Relaxed structures from a DFT study of Ba on Hf's site in HfO2 (P21/c)

They can include metastable forms and reference structures, such as a clean host or a free molecule. Learned potentials proposed many of the starting structures, and made any amorphous part.

A periodic cell (BaHf23O48, charge -2), relaxed in r2SCAN:
72
Lattice="5.9776 -5.1817 -5.2301 5.9776 5.1817 -5.2301 3.3847 0 10.4407" pbc="T T T"
O 8.438 0.82 -7.018
Hf 10.214 -0.207 -6.787
Hf 7.313 -2.764 -6.321
Hf 7.273 2.364 -6.346
O 9.065 -1.705 -6.117
O 10.869 1.213 -5.316
O 6.234 -1.235 -5.132
O 11.371 -1.247 -5.111
O 8.027 -3.122 -4.443
O 7.992 1.806 -4.396
Hf 9.772 -2.326 -4.17
Hf 9.819 2.739 -4.179
Hf 6.865 0.209 -3.719
Hf 11.978 0.222 -3.706
O 8.66 -0.739 -3.466
O 5.272 1.244 -2.755
O 10.403 1.349 -2.714
O 5.17 -3.744 -2.603
O 5.849 -1.33 -2.524
O 10.891 -1.31 -2.505
O 5.594 3.643 -2.431
O 2.483 0.835 -1.764
O 7.589 0.85 -1.794
O 12.694 0.847 -1.814
Hf 14.419 -0.217 -1.578
O 7.702 -4.324 -1.52
Hf 4.233 -0.244 -1.542
Hf 9.327 -0.196 -1.535
Hf 6.457 -2.836 -1.091
Hf 6.413 2.335 -1.069
O 3.013 -1.723 -0.797
O 8.18 -1.726 -0.836
O 8.161 3.408 -0.837
O 4.847 1.235 -0.11
O 9.976 1.264 -0.118
O 5.371 -1.271 0.074
O 10.457 -1.24 0.109
O 7.155 1.73 0.838
O 12.286 1.747 0.824
O 7.127 -3.371 0.896
Hf 8.894 -2.367 1.077
Hf 8.884 2.789 1.059
Ba 1.002 0.045 1.423
Hf 11.122 0.222 1.507
Hf 5.975 0.185 1.551
O 12.842 -0.828 1.727
O 7.765 -0.812 1.764
O 7.731 4.334 1.758
O 3.069 -0.896 1.911
O 9.563 -3.853 2.44
O 9.534 1.345 2.48
O 4.443 1.366 2.509
O 10.033 -1.329 2.704
O 10.052 3.842 2.652
O 5.213 -1.343 2.794
O 6.757 0.891 3.425
Hf 8.453 -0.22 3.687
Hf 3.402 -0.22 3.771
Hf 5.611 -2.801 4.145
Hf 5.542 2.386 4.121
O 7.307 -1.704 4.431
O 7.149 3.518 4.394
O 8.994 -3.819 4.922
O 9.102 1.199 5.098
O 4.034 1.27 5.143
O 9.401 3.706 5.068
O 4.49 -1.259 5.341
O 6.305 1.702 6.029
Hf 8.082 -2.404 6.306
Hf 7.978 2.767 6.276
Hf 5.142 0.195 6.761
O 6.872 -0.89 7.03

A periodic cell (BaHf23O48), relaxed in r2SCAN:
72
Lattice="5.9776 -5.1817 -5.2301 5.9776 5.1817 -5.2301 3.3847 0 10.4407" pbc="T T T"
O 8.394 0.752 -6.988
Hf 10.149 -0.267 -6.752
O 8.934 -1.89 -5.884
O 10.861 1.208 -5.365
O 6.307 -1.331 -5.109
O 11.311 -1.273 -5.089
O 7.941 1.853 -4.408
Hf 9.779 2.691 -4.266
Hf 9.83 -2.309 -4.036
Hf 11.987 0.246 -3.753
Hf 6.844 0.219 -3.739
O 8.654 -0.716 -3.51
O 7.981 -3.027 -2.909
O 10.434 1.38 -2.756
O 5.248 1.272 -2.737
O 5.18 -3.804 -2.616
O 5.78 -1.276 -2.545
O 10.877 -1.291 -2.503
O 5.601 3.701 -2.443
O 7.604 0.923 -1.862
O 12.765 0.925 -1.922
O 7.946 -4.087 -1.838
O 2.407 0.827 -1.711
Hf 9.31 -0.152 -1.551
Hf 14.407 -0.248 -1.607
Hf 4.181 -0.22 -1.54
Hf 6.435 -2.747 -1.199
Hf 6.391 2.343 -1.102
O 2.99 -1.759 -0.859
O 8.126 3.557 -0.893
O 8.104 -1.583 -0.792
O 9.994 1.278 -0.157
O 4.81 1.242 -0.093
O 5.376 -1.306 0.033
O 10.428 -1.251 0.091
O 7.206 -3.518 0.659
O 7.185 1.683 0.741
O 12.335 1.664 0.795
Hf 8.858 -2.363 0.997
Hf 8.874 2.793 1.025
Ba 1.076 -0.011 1.314
Hf 5.985 0.176 1.495
Hf 11.108 0.206 1.489
O 7.705 -0.895 1.791
O 3.239 -0.811 1.772
O 7.674 4.255 1.783
O 12.742 -0.953 1.853
O 9.537 -3.848 2.372
O 9.535 1.335 2.434
O 4.541 1.371 2.503
O 9.985 -1.324 2.649
O 10.019 3.839 2.631
O 5.255 -1.288 2.881
O 6.819 0.955 3.371
Hf 3.595 -0.297 3.702
Hf 8.415 -0.218 3.674
Hf 10.559 -2.734 3.945
Hf 5.655 -2.824 4.143
Hf 10.627 2.342 4.059
Hf 5.567 2.391 4.13
O 7.333 -1.701 4.478
O 7.091 3.613 4.464
O 9.087 -3.819 4.905
O 9.362 3.661 5.039
O 9.088 1.146 5.099
O 4.056 1.225 5.084
O 4.509 -1.301 5.343
O 6.307 1.675 6.016
Hf 8.079 -2.411 6.329
Hf 7.963 2.766 6.293
Hf 5.129 0.175 6.741
O 6.842 -0.897 7.033

A periodic cell (BaHf23O48, charge +2), relaxed in r2SCAN:
72
Lattice="5.9776 -5.1817 -5.2301 5.9776 5.1817 -5.2301 3.3847 0 10.4407" pbc="T T T"
O 8.557 0.929 -7.083
Hf 10.197 -0.345 -6.878
Hf 7.316 -2.715 -6.225
O 9.035 -1.676 -6.078
O 10.95 1.241 -5.679
O 6.13 -1.232 -5.125
O 11.334 -1.228 -5.123
Hf 9.855 2.452 -4.511
O 7.996 -3.121 -4.39
O 7.976 1.778 -4.43
Hf 9.76 -2.308 -4.12
O 5.412 -4.013 -3.694
Hf 6.84 0.202 -3.706
Hf 12.055 0.177 -3.73
O 8.624 -0.738 -3.448
O 10.483 1.36 -2.85
O 5.259 1.214 -2.736
O 5.721 -1.475 -2.506
O 10.894 -1.309 -2.502
O 5.674 3.669 -2.511
O 12.684 0.814 -1.785
O 7.578 0.858 -1.812
O 2.46 0.875 -1.673
O 7.627 -4.3 -1.606
Hf 9.346 -0.16 -1.558
Hf 14.38 -0.311 -1.53
Hf 4.225 -0.205 -1.506
Hf 6.63 -2.704 -1.056
Hf 11.557 2.301 -1.094
Hf 6.421 2.363 -1.086
O 8.241 -1.649 -0.757
O 8.126 3.491 -0.832
O 2.927 -1.645 -0.735
O 9.947 1.298 -0.177
O 4.827 1.273 -0.083
O 5.359 -1.27 0.101
O 10.461 -1.218 0.141
O 7.163 1.758 0.801
O 12.212 1.781 0.776
O 7.133 -3.362 0.899
Hf 8.907 2.796 1.051
Hf 8.9 -2.307 1.2
Ba 1.571 -0.245 1.318
Hf 11.118 0.219 1.51
Hf 5.983 0.301 1.507
O 12.782 -0.905 1.746
O 7.683 -0.803 1.79
O 7.744 4.313 1.794
O 3.732 -1.252 2.207
O 9.528 1.332 2.464
O 4.33 1.344 2.563
O 9.476 -3.806 2.684
O 10.016 -1.277 2.745
O 10.011 3.835 2.689
O 5.057 -1.175 2.874
O 6.699 0.934 3.389
Hf 8.402 -0.165 3.667
Hf 3.345 -0.082 3.987
Hf 10.592 2.347 4.053
Hf 5.502 2.407 4.175
O 7.197 -1.664 4.376
O 7.149 3.461 4.409
O 9.093 1.211 5.085
O 9.413 3.728 5.123
O 8.925 -3.94 5.232
O 3.941 1.336 5.295
O 4.457 -1.193 5.403
O 6.276 1.678 6.045
Hf 7.904 -2.225 6.248
Hf 7.986 2.743 6.276
Hf 5.084 0.259 6.88
O 6.771 -0.84 7.114

A periodic cell (BaHf23O48, charge +4), relaxed in r2SCAN:
72
Lattice="5.9776 -5.1817 -5.2301 5.9776 5.1817 -5.2301 3.3847 0 10.4407" pbc="T T T"
O 8.518 0.941 -7.068
Hf 10.24 -0.23 -6.871
Hf 7.27 2.391 -6.317
O 9.014 -1.755 -5.967
O 10.883 1.22 -5.383
O 6.107 3.831 -5.306
O 11.426 -1.28 -5.198
O 6.191 -1.217 -5.202
O 8.049 1.711 -4.37
Hf 9.907 2.543 -4.263
Hf 9.979 -2.357 -4.208
Hf 6.722 0.238 -3.769
Hf 12.102 0.185 -3.798
O 7.988 -2.511 -3.493
O 8.417 -1.074 -3.474
O 10.428 1.185 -2.783
O 5.216 1.251 -2.766
O 5.368 -3.827 -2.68
O 10.877 -1.369 -2.59
O 5.763 -1.302 -2.577
O 5.661 3.68 -2.53
O 12.792 0.917 -1.956
O 7.573 0.774 -1.873
O 7.958 4.313 -1.922
O 2.452 0.893 -1.702
Hf 4.167 -0.279 -1.563
Hf 14.509 -0.167 -1.597
Hf 9.345 -0.186 -1.515
Hf 6.451 -2.725 -1.205
Hf 6.303 2.229 -1.202
O 8.24 3.168 -1.102
O 7.72 -4.789 -0.974
O 8.219 -1.77 -0.906
O 2.922 -1.556 -0.518
O 9.969 1.316 -0.157
O 4.809 1.213 -0.138
O 5.403 -1.329 -0.018
O 10.466 -1.177 0.062
O 7.194 -3.412 0.7
O 7.18 1.723 0.717
O 12.354 1.656 0.683
Hf 8.906 -2.334 1.017
Hf 8.951 2.756 1.123
Ba 1.441 0.202 1.154
Hf 6.035 0.185 1.423
Hf 11.141 0.262 1.505
O 7.783 4.28 1.728
O 7.684 -0.873 1.767
O 12.757 -0.898 1.807
O 9.586 -3.799 2.382
O 4.302 1.212 2.356
O 9.516 1.357 2.484
O 4.764 -1.412 2.563
O 9.976 -1.248 2.636
O 10.075 3.852 2.666
O 6.589 0.853 3.357
Hf 8.377 -0.181 3.673
Hf 10.619 -2.62 3.934
Hf 3.806 -0.067 3.858
Hf 5.634 -2.865 4.082
Hf 5.656 2.512 4.159
O 7.219 -1.655 4.408
O 7.222 3.617 4.408
O 9.166 -3.756 4.916
O 9.092 1.266 5.068
O 4.133 1.387 5.13
O 4.536 -1.233 5.338
O 6.387 1.705 6
Hf 8.083 -2.44 6.269
Hf 8.034 2.857 6.27
Hf 5.21 0.241 6.79
O 6.797 -0.99 7.107

A periodic cell (BaHf23O48, charge -1, atomic moments summing to 0.9 μB), relaxed in r2SCAN:
72
Lattice="5.9776 -5.1817 -5.2301 5.9776 5.1817 -5.2301 3.3847 0 10.4407" pbc="T T T"
O 8.444 0.833 -7.013
Hf 10.227 -0.227 -6.831
Hf 7.306 -2.758 -6.308
O 9.065 -1.71 -6.124
O 10.872 1.193 -5.346
O 6.196 -1.246 -5.137
O 11.376 -1.247 -5.127
O 8.013 -3.088 -4.416
O 7.938 1.845 -4.382
Hf 9.789 2.606 -4.315
Hf 9.763 -2.292 -4.169
Hf 6.83 0.195 -3.72
Hf 11.995 0.214 -3.705
O 8.664 -0.687 -3.491
O 5.256 1.238 -2.75
O 10.422 1.414 -2.72
O 5.223 -3.785 -2.632
O 5.852 -1.339 -2.531
O 10.887 -1.265 -2.506
O 5.621 3.652 -2.47
O 7.573 0.847 -1.799
O 12.698 0.856 -1.817
O 2.481 0.83 -1.741
Hf 14.426 -0.212 -1.558
O 7.713 -4.342 -1.534
Hf 4.236 -0.251 -1.544
Hf 9.311 -0.186 -1.539
Hf 6.481 -2.84 -1.119
Hf 6.403 2.343 -1.086
O 8.19 -1.73 -0.852
O 8.173 3.413 -0.861
O 2.965 -1.712 -0.793
O 4.837 1.238 -0.112
O 9.967 1.256 -0.114
O 5.365 -1.301 0.066
O 10.443 -1.242 0.117
O 7.146 1.736 0.815
O 12.289 1.715 0.816
O 7.126 -3.378 0.874
Hf 8.879 -2.358 1.092
Hf 8.873 2.79 1.066
Ba 1.189 -0.04 1.386
Hf 5.947 0.237 1.515
Hf 11.107 0.204 1.523
O 12.818 -0.852 1.734
O 7.713 -0.82 1.764
O 7.733 4.339 1.756
O 3.38 -0.912 1.934
O 9.561 -3.846 2.458
O 9.516 1.339 2.474
O 4.431 1.417 2.521
O 10.005 -1.32 2.711
O 10.033 3.838 2.666
O 5.193 -1.213 2.907
O 6.744 0.92 3.397
Hf 8.413 -0.222 3.681
Hf 3.416 -0.18 3.874
Hf 5.534 2.412 4.123
Hf 10.605 2.353 4.069
Hf 5.603 -2.848 4.187
O 7.259 -1.702 4.428
O 7.144 3.526 4.393
O 9.024 -3.853 4.961
O 9.087 1.189 5.09
O 9.389 3.707 5.079
O 4.035 1.281 5.173
O 4.48 -1.261 5.385
O 6.308 1.688 6.022
Hf 8.097 -2.441 6.311
Hf 7.975 2.768 6.273
Hf 5.157 0.197 6.793
O 6.87 -0.919 7.05

A periodic cell (BaHf23O48, charge +1, atomic moments summing to 0.9 μB), relaxed in r2SCAN:
72
Lattice="5.9776 -5.1817 -5.2301 5.9776 5.1817 -5.2301 3.3847 0 10.4407" pbc="T T T"
O 8.424 0.793 -7.009
Hf 10.166 -0.284 -6.794
O 8.931 -1.87 -5.885
O 10.875 1.179 -5.396
O 6.265 -1.324 -5.125
O 11.316 -1.276 -5.103
O 7.923 1.833 -4.426
Hf 9.773 2.563 -4.376
Hf 9.828 -2.286 -4.037
Hf 12.014 0.231 -3.751
Hf 6.819 0.209 -3.741
O 8.642 -0.709 -3.507
O 7.97 -3.028 -2.919
O 10.463 1.413 -2.765
O 5.241 1.272 -2.739
O 5.211 -3.824 -2.645
O 5.783 -1.281 -2.553
O 10.875 -1.27 -2.507
O 5.643 3.718 -2.486
O 7.938 -4.102 -1.867
O 7.603 0.941 -1.873
O 12.775 0.93 -1.919
O 2.42 0.843 -1.714
Hf 14.418 -0.239 -1.588
Hf 9.295 -0.148 -1.552
Hf 4.192 -0.227 -1.546
Hf 6.451 -2.748 -1.22
Hf 6.387 2.357 -1.115
O 8.111 3.593 -0.862
O 2.925 -1.697 -0.803
O 8.103 -1.582 -0.795
O 9.983 1.284 -0.157
O 4.803 1.243 -0.098
O 5.357 -1.328 0.023
O 10.42 -1.245 0.093
O 7.211 -3.528 0.642
O 7.183 1.694 0.727
O 12.347 1.623 0.766
Hf 8.847 -2.352 1.01
Hf 8.871 2.795 1.041
Ba 1.248 -0.053 1.249
Hf 5.981 0.224 1.465
Hf 11.099 0.197 1.496
O 7.66 -0.903 1.795
O 7.678 4.255 1.799
O 12.717 -0.986 1.864
O 3.416 -0.946 1.899
O 9.536 -3.84 2.391
O 9.521 1.326 2.434
O 4.51 1.381 2.503
O 10.008 3.838 2.647
O 9.96 -1.31 2.655
O 5.224 -1.2 2.918
O 6.794 0.966 3.346
Hf 8.385 -0.217 3.671
Hf 3.565 -0.241 3.828
Hf 10.561 -2.721 3.946
Hf 10.588 2.333 4.043
Hf 5.564 2.412 4.131
Hf 5.642 -2.871 4.164
O 7.272 -1.688 4.469
O 7.097 3.615 4.464
O 9.129 -3.836 4.939
O 9.076 1.155 5.085
O 4.047 1.265 5.12
O 9.367 3.68 5.064
O 4.508 -1.289 5.371
O 6.321 1.653 5.996
Hf 8.086 -2.44 6.323
Hf 7.965 2.769 6.287
Hf 5.15 0.186 6.774
O 6.832 -0.938 7.06

A periodic cell (BaHf23O48, charge +3, atomic moments summing to 0.8 μB), relaxed in r2SCAN:
72
Lattice="5.9776 -5.1817 -5.2301 5.9776 5.1817 -5.2301 3.3847 0 10.4407" pbc="T T T"
O 8.514 0.955 -7.1
Hf 10.222 -0.198 -6.82
Hf 7.281 2.38 -6.292
O 9.001 -1.754 -5.946
O 10.862 1.254 -5.316
O 6.081 3.82 -5.279
O 11.403 -1.261 -5.168
O 6.198 -1.223 -5.18
O 8.097 1.573 -4.489
Hf 9.97 -2.383 -4.204
Hf 9.846 2.613 -4.145
Hf 6.73 0.248 -3.768
Hf 12.048 0.172 -3.758
O 8.003 -2.486 -3.464
O 8.419 -1.063 -3.462
O 5.233 1.293 -2.759
O 5.263 -3.776 -2.656
O 10.436 1.216 -2.736
O 10.856 -1.376 -2.578
O 8.429 3.501 -2.557
O 5.749 -1.269 -2.544
O 5.66 3.75 -2.498
O 12.808 0.954 -1.967
O 7.609 0.84 -1.909
O 2.452 0.906 -1.705
Hf 14.489 -0.185 -1.586
Hf 4.156 -0.258 -1.521
Hf 9.334 -0.18 -1.498
O 7.699 -4.389 -1.391
Hf 6.431 -2.733 -1.193
Hf 6.366 2.297 -1.215
O 8.214 3.366 -1.097
O 8.152 -1.666 -0.828
O 2.887 -1.52 -0.453
O 4.85 1.245 -0.144
O 9.988 1.291 -0.14
O 5.354 -1.309 0.051
O 10.466 -1.21 0.07
O 7.243 -3.499 0.681
O 7.204 1.734 0.689
O 12.36 1.66 0.689
Hf 8.938 -2.331 1.011
Hf 8.95 2.73 1.122
Ba 1.342 0.189 1.335
Hf 6.039 0.176 1.448
Hf 11.152 0.261 1.5
O 7.767 4.28 1.711
O 7.697 -0.913 1.787
O 12.75 -0.911 1.838
O 9.591 -3.806 2.386
O 4.323 1.18 2.373
O 9.534 1.347 2.484
O 9.994 -1.264 2.648
O 4.963 -1.36 2.655
O 10.056 3.852 2.684
O 6.714 0.936 3.306
Hf 8.4 -0.185 3.677
Hf 3.593 -0.162 3.817
Hf 10.614 -2.646 3.957
Hf 5.64 -2.831 4.096
Hf 5.632 2.436 4.138
O 7.178 3.616 4.415
O 7.213 -1.61 4.456
O 9.147 -3.763 4.927
O 4.091 1.312 5.09
O 9.083 1.266 5.075
O 4.471 -1.251 5.337
O 6.366 1.679 5.985
Hf 8.067 -2.411 6.29
Hf 8.009 2.863 6.286
Hf 5.176 0.22 6.777
O 6.776 -0.992 7.149

A periodic cell (BaHf23O48, charge +4), relaxed in r2SCAN:
72
Lattice="5.9776 -5.1817 -5.2301 5.9776 5.1817 -5.2301 3.3847 0 10.4407" pbc="T T T"
O 8.539 0.924 -7.178
Hf 10.212 -0.185 -6.907
O 9.057 -1.718 -6.081
O 10.894 1.202 -5.441
O 11.428 -1.239 -5.251
O 6.097 -1.18 -5.213
O 8.118 1.384 -4.651
Hf 9.758 2.473 -4.409
Hf 10.009 -2.328 -4.248
O 7.929 -2.528 -3.896
Hf 6.662 0.251 -3.76
Hf 12.014 0.269 -3.818
O 8.357 -1.127 -3.616
O 6.562 3.055 -3.648
O 10.38 1.371 -2.785
O 5.239 -3.8 -2.73
O 5.138 1.228 -2.68
O 5.758 -1.301 -2.571
O 10.87 -1.248 -2.616
O 5.85 3.752 -2.512
O 7.648 0.823 -1.985
O 12.646 0.944 -1.924
O 2.426 0.911 -1.659
O 7.666 -4.358 -1.647
Hf 14.337 -0.03 -1.649
Hf 4.165 -0.27 -1.508
Hf 9.361 -0.181 -1.532
Hf 6.483 -2.793 -1.225
Hf 6.537 2.28 -1.139
Hf 11.516 2.351 -1.042
O 8.183 -1.676 -0.887
O 8.194 3.395 -0.836
O 2.756 -1.585 -0.563
O 4.828 1.24 -0.099
O 9.937 1.242 -0.139
O 5.299 -1.334 0.032
O 10.508 -1.236 0.027
O 12.319 1.641 0.692
O 7.162 1.68 0.727
O 7.157 -3.385 0.756
Hf 8.859 -2.33 1.013
Hf 8.837 2.792 1.121
Ba 1.441 0.199 1.168
Hf 11.101 0.205 1.439
Hf 5.957 0.226 1.46
O 7.715 4.367 1.733
O 7.649 -0.865 1.781
O 12.796 -0.929 1.783
O 3.646 -1.076 2.127
O 9.534 -3.786 2.418
O 9.557 1.323 2.434
O 4.423 1.413 2.49
O 9.991 -1.272 2.638
O 4.957 -1.147 2.865
O 9.93 3.881 2.949
O 6.758 1.003 3.297
Hf 8.346 -0.193 3.637
Hf 10.63 -2.604 4.013
Hf 3.317 -0.114 3.993
Hf 10.666 2.228 4.022
Hf 5.567 2.417 4.085
O 7.113 -1.597 4.431
O 7.44 3.551 4.495
O 9.102 -3.802 4.939
O 9.06 1.337 5.048
O 4.056 1.349 5.142
O 4.42 -1.256 5.507
O 6.307 1.574 5.957
Hf 8.033 -2.42 6.295
Hf 7.859 2.678 6.327
Hf 5.116 0.183 6.865
O 6.728 -1.026 7.187

A periodic cell (BaHf23O48, charge +2), relaxed in r2SCAN:
72
Lattice="5.9776 -5.1817 -5.2301 5.9776 5.1817 -5.2301 3.3847 0 10.4407" pbc="T T T"
O 8.45 0.84 -7.011
Hf 10.23 -0.237 -6.885
O 9.026 -1.754 -5.94
O 10.924 1.125 -5.369
O 6.136 -1.123 -5.223
O 11.41 -1.269 -5.104
O 6.993 -3.19 -4.468
O 7.959 1.797 -4.408
Hf 9.828 2.461 -4.434
Hf 4.716 -2.36 -4.075
Hf 9.938 -2.236 -4.133
Hf 6.816 0.201 -3.741
Hf 12.064 0.233 -3.694
O 8.567 -0.915 -3.446
O 10.505 1.395 -2.752
O 5.27 1.25 -2.746
O 5.141 -3.779 -2.613
O 5.839 -1.308 -2.534
O 10.918 -1.264 -2.524
O 5.675 3.693 -2.506
O 7.634 0.898 -1.868
O 12.822 0.905 -1.822
O 7.739 -4.258 -1.68
O 2.481 0.895 -1.707
Hf 4.236 -0.227 -1.526
Hf 9.306 -0.201 -1.544
Hf 6.478 -2.829 -1.169
Hf 6.437 2.344 -1.125
O 8.137 3.501 -0.85
O 8.152 -1.677 -0.82
O 2.921 -1.641 -0.709
O 4.816 1.262 -0.099
O 9.989 1.276 -0.139
O 5.345 -1.323 0.061
O 10.433 -1.222 0.093
O 7.181 1.704 0.747
O 7.172 -3.433 0.797
O 12.358 1.665 0.784
Hf 8.908 2.771 1.035
Hf 8.851 -2.323 1.075
Ba 1.513 -0.283 1.363
Hf 11.109 0.219 1.502
Hf 5.984 0.268 1.468
O 12.736 -0.957 1.82
O 7.64 -0.859 1.799
O 7.736 4.266 1.807
O 3.76 -1.174 2.182
O 9.542 -3.828 2.499
O 9.516 1.334 2.452
O 4.341 1.396 2.49
O 9.968 -1.267 2.654
O 10.046 3.825 2.665
O 5.071 -1.148 2.889
O 6.698 0.958 3.343
Hf 8.469 4.876 3.623
Hf 8.373 -0.17 3.678
Hf 10.69 -2.634 3.961
Hf 3.381 -0.09 3.979
Hf 10.589 2.341 4.053
Hf 5.54 2.425 4.15
Hf 5.644 -2.876 4.203
O 7.141 3.548 4.424
O 7.216 -1.658 4.451
O 9.264 -3.759 5.097
O 9.063 1.274 5.068
O 9.411 3.772 5.105
O 4.024 1.329 5.219
O 4.486 -1.238 5.401
O 6.329 1.657 5.998
Hf 7.992 2.772 6.27
Hf 5.164 0.213 6.817
O 6.839 -0.93 7.114

A periodic cell (BaHf47O96, charge -2), relaxed in r2SCAN:
144
Lattice="-4.249 10.3634 -5.2171 -4.249 -10.3634 -5.2171 -6.8419 0 10.4537" pbc="T T T"
Ba -7.504 0.046 -9.01
O -8.913 -1.543 -7.621
O -6.871 -4.324 -7.032
Hf -10.262 -0.214 -6.734
O -6.769 0.873 -6.722
Hf -8.057 -2.848 -6.291
Hf -8.038 2.337 -6.285
O -6.324 -1.761 -6.04
O -6.315 3.471 -6.017
O -4.608 -8.988 -5.522
O -4.482 -3.906 -5.343
O -9.614 1.225 -5.261
O -4.434 1.271 -5.286
O -4.498 6.352 -5.338
O -9.117 -1.266 -5.063
O -7.3 -3.477 -4.387
O -7.341 6.881 -4.424
O -7.35 1.795 -4.305
Hf -5.653 7.941 -4.154
Hf -5.539 -7.591 -4.138
Hf -10.679 -2.368 -4.12
Hf -5.585 -2.382 -4.146
Hf -5.585 2.802 -4.128
Hf -8.455 -4.994 -3.688
Hf -3.34 -4.958 -3.703
Hf -8.477 0.217 -3.674
Hf -3.36 0.232 -3.694
Hf -8.482 5.373 -3.697
Hf -3.361 5.38 -3.713
O -6.737 -6.076 -3.415
O -11.848 -0.868 -3.383
O -6.754 -0.857 -3.435
O -6.749 4.325 -3.42
O -4.945 6.415 -2.76
O -10.018 -3.856 -2.728
O -4.936 -3.853 -2.741
O -10.053 1.33 -2.677
O -4.953 1.324 -2.723
O -5.081 -8.923 -2.576
O -4.38 -6.492 -2.512
O -9.554 -1.344 -2.475
O -4.468 -1.341 -2.513
O -9.53 3.835 -2.497
O -4.443 3.817 -2.503
O -7.72 -4.353 -1.793
O -2.617 -4.304 -1.801
O -7.748 0.828 -1.761
O -2.646 0.878 -1.83
O -7.729 6.042 -1.796
O -12.856 0.847 -1.75
Hf -5.988 -5.434 -1.538
Hf -11.125 -0.226 -1.49
Hf -6.01 -0.219 -1.529
Hf -6.008 4.954 -1.535
Hf -8.877 -2.823 -1.096
Hf -3.831 -2.815 -1.11
Hf -8.903 2.355 -1.062
Hf -3.784 2.381 -1.079
Hf -8.887 7.563 -1.075
O -7.163 -6.935 -0.809
O -7.166 -1.756 -0.835
O -12.331 -1.712 -0.769
O -2.243 -1.654 -0.812
O -7.176 3.429 -0.822
O -2.108 3.502 -0.806
O -7.198 8.646 -0.771
O -10.429 -3.965 -0.131
O -5.384 -3.95 -0.122
O -10.476 1.242 -0.077
O -5.358 1.251 -0.121
O -10.451 6.446 -0.102
O -5.364 6.422 -0.116
O -9.956 -6.451 0.121
O -4.869 -6.45 0.109
O -9.96 -1.285 0.106
O -4.901 -1.258 0.112
O -9.931 3.947 0.112
O -4.879 3.92 0.113
O -8.149 -8.633 0.831
O -13.3 -3.421 0.833
O -8.161 -3.445 0.814
O -8.166 1.722 0.825
O -3.051 1.728 0.808
O -13.265 2.062 0.783
O -8.147 6.903 0.825
Hf -6.425 -7.572 1.096
Hf -11.489 -2.448 1.072
Hf -6.438 -2.373 1.084
Hf -11.522 2.846 1.078
Hf -6.446 2.788 1.078
Hf -9.302 -4.98 1.529
Hf -4.219 0.213 1.513
Hf -9.316 5.399 1.542
Hf -9.351 0.184 1.569
O -7.57 -6.02 1.766
O -2.521 -0.859 1.783
O -7.567 -0.837 1.778
O -7.593 4.312 1.795
O -12.653 4.422 1.78
O -12.254 -0.897 1.924
O -10.88 -3.862 2.503
O -5.773 -3.843 2.487
O -5.783 1.338 2.482
O -10.867 1.37 2.547
O -10.875 6.535 2.51
O -10.403 -6.501 2.723
O -5.288 -1.348 2.72
O -5.289 3.832 2.724
O -10.387 3.873 2.749
O -10.387 9.04 2.673
O -10.119 -1.349 2.821
O -8.557 -4.316 3.414
O -3.523 0.823 3.436
O -8.547 0.884 3.431
O -8.561 6.032 3.431
Hf -11.99 -5.393 3.71
Hf -6.826 -5.381 3.685
Hf -6.847 -0.213 3.687
Hf -6.851 4.947 3.688
Hf -11.991 4.95 3.705
Hf -11.935 -0.221 3.788
Hf -9.742 -7.945 4.137
Hf -9.745 2.38 4.15
Hf -4.637 2.362 4.134
Hf -9.792 7.542 4.12
Hf -9.712 -2.813 4.151
O -7.957 -6.887 4.32
O -7.972 -1.739 4.429
O -8.018 3.456 4.414
O -6.196 1.255 5.087
O -11.071 8.867 5.088
O -10.859 -6.389 5.322
O -5.694 -1.245 5.326
O -10.85 -1.256 5.367
O -10.826 3.891 5.353
O -8.984 1.714 6.038
O -9.005 -3.43 6.056
Hf -7.271 -2.363 6.307
Hf -7.282 2.803 6.309
Hf -5.076 0.213 6.747
O -8.483 -0.869 7.018
O -8.462 4.314 7.024
O -6.627 1.329 7.659
Hf -7.771 -0.223 8.888
